Computed properties of Cd5S3SeTe (Imm2)

This crystal was derived from Zn5S3SeTe (Imm2; itself made from Zn5S4Se by substitution) by replacing Zn by Cd.

How was it computed?
We optimised the atoms and lattice with plane-wave PBE in VASP, keeping the symmetry. For comparison we relaxed it with the machine-learned potential MACE-MPA-0.

Computing times, on virtual CPUs of a shared server
Method | k-points | One run
PBE (VASP) | 6×6×6 | 2.8 min on 4 CPUs
MACE-MPA-0 | n/a | under 1 s on 1 CPU
One run is the wall time to compute the 10-atom cell from scratch, at fixed geometry with those k-points, plus any analysis of its bands, orbitals and charges, which differs between methods.

Spin-orbit coupling is left out of the properties listed below, though the crystal holds Te. The formation energy's elemental references include the S8 molecule.

Where are the atoms?
The crystal is orthorhombic (Imm2). Its primitive cell in extended XYZ format, in Å:
10
Lattice="0 -4.3394 0 -4.3396 0 0 2.1698 -2.1697 -15.2332" pbc="T T T"
S 0 -2.17 -10.521
S -2.17 -4.339 -1.73
S 0 -2.17 -4.554
Cd -2.17 -2.17 -5.97
Cd 0 -4.339 -9.099
Cd -2.17 -2.17 -11.95
Cd -2.17 -2.17 -0.304
Cd 0 -4.339 -3.144
Se -2.17 -4.339 -7.535
Te -2.17 -4.339 -13.743

What does the calculation predict?
Property | Method and value
Band gap (eV) | PBE gives 0.45
Formation energy (eV/atom) | PBE gives −0.575, MACE-MPA-0 gives −0.595
Volume per atom (Å³) | PBE gives 28.69, MACE-MPA-0 gives 28.92
Bulk modulus (GPa) | MACE-MPA-0 gives 44
Harmonic-mean electron mass (m_e) | PBE gives 0.074

In PBE the gap is direct; the valence edge is mainly Te p.

What is known of its stability?
At 0 K, MACE-MPA-0 finds no imaginary vibration in a supercell of 40 atoms.